Relaxed structures: Lu4NiCd

One point defect at a time was put into Lu4NiCd: Cd vacancy; Lu vacancy (next to 3 Ni); Lu vacancy (next to 2 Ni). The perfect cell has 24 atoms. Its lattice was held, and the atoms relaxed.

Lu4NiCd (F-43m), relaxed in PBEsol (VASP):
{"group": "F-43m", "cell": {"a": 12.992}, "sites": [["Cd", "16e", 0.0814, 0.0814, 0.5814], ["Lu", "16e", 0.1522, 0.1522, 0.3478], ["Lu", "24f", 0, 0, 0.1888], ["Lu", "24g", 0.0636, 0.25, 0.75], ["Ni", "16e", 0.142, 0.142, 0.142]]}

A neutral Cd vacancy in Lu4NiCd (F-43m), 24-atom cell, relaxed in PBEsol (VASP):
{"group": "R3m", "cell": {"a": 9.187, "c": 22.502}, "sites": [["Cd", "9b", 0.2166, 0.1083, 0.7755], ["Lu", "3a", 0, 0, 0.9011], ["Lu", "9b", 0.0817, 0.5408, 0.2291], ["Lu", "9b", 0.087, 0.5435, 0.9793], ["Lu", "9b", 0.2043, 0.4085, 0.7007], ["Lu", "9b", 0.2078, 0.4156, 0.8537], ["Lu", "9b", 0.2099, 0.4197, 0.105], ["Ni", "3a", 0, 0, 0.1083], ["Ni", "9b", 0.0474, 0.5237, 0.6306]]}

A neutral Lu vacancy (next to 3 Ni) in Lu4NiCd (F-43m), 24-atom cell, relaxed in PBEsol (VASP):
{"group": "R3m", "cell": {"a": 9.187, "c": 22.502}, "sites": [["Cd", "3a", 0, 0, 0.6658], ["Cd", "9b", 0.216, 0.108, 0.7744], ["Lu", "9b", 0.0659, 0.533, 0.2309], ["Lu", "9b", 0.0857, 0.5428, 0.9788], ["Lu", "9b", 0.2042, 0.4084, 0.7012], ["Lu", "9b", 0.2073, 0.4146, 0.8528], ["Lu", "9b", 0.2103, 0.4206, 0.1082], ["Ni", "3a", 0, 0, 0.1093], ["Ni", "9b", 0.0538, 0.5269, 0.6279]]}

A neutral Lu vacancy (next to 2 Ni) in Lu4NiCd (F-43m), 24-atom cell, relaxed in PBEsol (VASP):
{"group": "Imm2", "cell": {"a": 9.187, "b": 9.187, "c": 12.992}, "sites": [["Cd", "4c", 0.1622, 0.5, 0.1728], ["Cd", "4d", 0, 0.3372, 0.333], ["Lu", "2a", 0, 0, 0.3173], ["Lu", "2a", 0, 0, 0.6792], ["Lu", "2b", 0, 0.5, 0.5571], ["Lu", "4c", 0.1873, 0, 0.9024], ["Lu", "4d", 0, 0.1961, 0.1016], ["Lu", "8e", 0.1875, 0.3136, 0.749], ["Lu", "8e", 0.1944, 0.1849, 0.4977], ["Ni", "4c", 0.2146, 0, 0.1075], ["Ni", "4d", 0, 0.2185, 0.8931]]}
